Computed properties of Hf5BN4 (I4/m)

The starting structure is a calculated one from the Alexandria database (agm006131657).

Method
We optimised the atoms and lattice with plane-wave r2SCAN in VASP, keeping the symmetry. For comparison we relaxed it with the machine-learned potential PET-MAD-S 1.6.

Computing times, on virtual CPUs of a shared Intel Xeon server
Method | k-points | One run
r2SCAN (VASP) | 8×8×8 | not given
r2SCAN (GPAW) | 8×8×8 | 7.7 min on 8 CPUs
SCAN (VASP) | 8×8×8 | not given
SCAN+rVV10 (VASP) | 8×8×8 | not given
PET-MAD-S 1.6 | n/a | under 1 s on 1 CPU
One run is the wall time to compute the 10-atom cell from scratch, at fixed geometry with those k-points, plus any analysis of its bands, orbitals and charges, which differs between methods.

The density of states is a broadened average over interpolated bands, and can be 20% or more from the value at the Fermi level itself.

Properties
Method | Formation energy (eV/atom) | Volume per atom (Å³) | Bulk modulus (GPa) | Density of states within 0.4 eV of E_F (states/eV per atom)
r2SCAN | −1.801 | 11.94 | n/a | 0.24
PET-MAD-S 1.6 | −1.719 | 12.11 | 214 | n/a

It has no band gap in r2SCAN, and the states at the Fermi level are mainly Hf d.

Stability
At 0 K, PET-MAD-S 1.6 finds no imaginary vibration in a supercell of 80 atoms.

Structure
data_Hf5BN4
_symmetry_space_group_name_H-M 'I4/m'
_symmetry_Int_Tables_number 87
_cell_length_a 7.242
_cell_length_b 7.242
_cell_length_c 4.554
_cell_angle_alpha 90
_cell_angle_beta 90
_cell_angle_gamma 90
loop_
_atom_site_label
_atom_site_fract_x
_atom_site_fract_y
_atom_site_fract_z
B1 0 0 0.5
N1 0.3023 0.1017 0
Hf1 0 0 0
Hf2 0.2003 0.4018 0